Relaxed structures: Sr2GaAl2Ge

Biaxial strain was applied to Sr2GaAl2Ge in the (100) plane. Positive strain is tensile. Indices refer to the conventional cell of the ordered crystal (Pmm2). The atoms and the rest of the lattice relaxed, so that the only stress is the imposed one.

Sr2GaAl2Ge (Pmm2), -0.75% biaxial strain in the (100) plane, relaxed in PBEsol (GPAW):
{"group": "Pmm2", "cell": {"a": 4.362, "b": 4.667, "c": 7.452}, "sites": [["Al", "1b", 0, 0.5, 0.3302], ["Al", "1d", 0.5, 0.5, 0.836], ["Ga", "1d", 0.5, 0.5, 0.1702], ["Ge", "1b", 0, 0.5, 0.6653], ["Sr", "1a", 0, 0, 0.9976], ["Sr", "1c", 0.5, 0, 0.5007]]}

Sr2GaAl2Ge (Pmm2), +0.75% biaxial strain in the (100) plane, relaxed in PBEsol (GPAW):
{"group": "Pmm2", "cell": {"a": 4.334, "b": 4.738, "c": 7.565}, "sites": [["Al", "1b", 0, 0.5, 0.3307], ["Al", "1d", 0.5, 0.5, 0.8364], ["Ga", "1d", 0.5, 0.5, 0.1686], ["Ge", "1b", 0, 0.5, 0.6638], ["Sr", "1a", 0, 0, 0.9992], ["Sr", "1c", 0.5, 0, 0.5012]]}

Sr2GaAl2Ge (Pmm2), +1.5% biaxial strain in the (100) plane, relaxed in PBEsol (GPAW):
{"group": "Pmm2", "cell": {"a": 4.32, "b": 4.773, "c": 7.621}, "sites": [["Al", "1b", 0, 0.5, 0.3309], ["Al", "1d", 0.5, 0.5, 0.8365], ["Ga", "1d", 0.5, 0.5, 0.1678], ["Ge", "1b", 0, 0.5, 0.6631], ["Sr", "1a", 0, 0, 0], ["Sr", "1c", 0.5, 0, 0.5015]]}

Sr2GaAl2Ge (Pmm2), +1.5% biaxial strain in the (100) plane, other dimensions held, relaxed in PBEsol (GPAW):
{"group": "Pmm2", "cell": {"a": 4.348, "b": 4.773, "c": 7.621}, "sites": [["Al", "1b", 0, 0.5, 0.3307], ["Al", "1d", 0.5, 0.5, 0.8365], ["Ga", "1d", 0.5, 0.5, 0.1684], ["Ge", "1b", 0, 0.5, 0.6635], ["Sr", "1a", 0, 0, 0.9995], ["Sr", "1c", 0.5, 0, 0.5014]]}
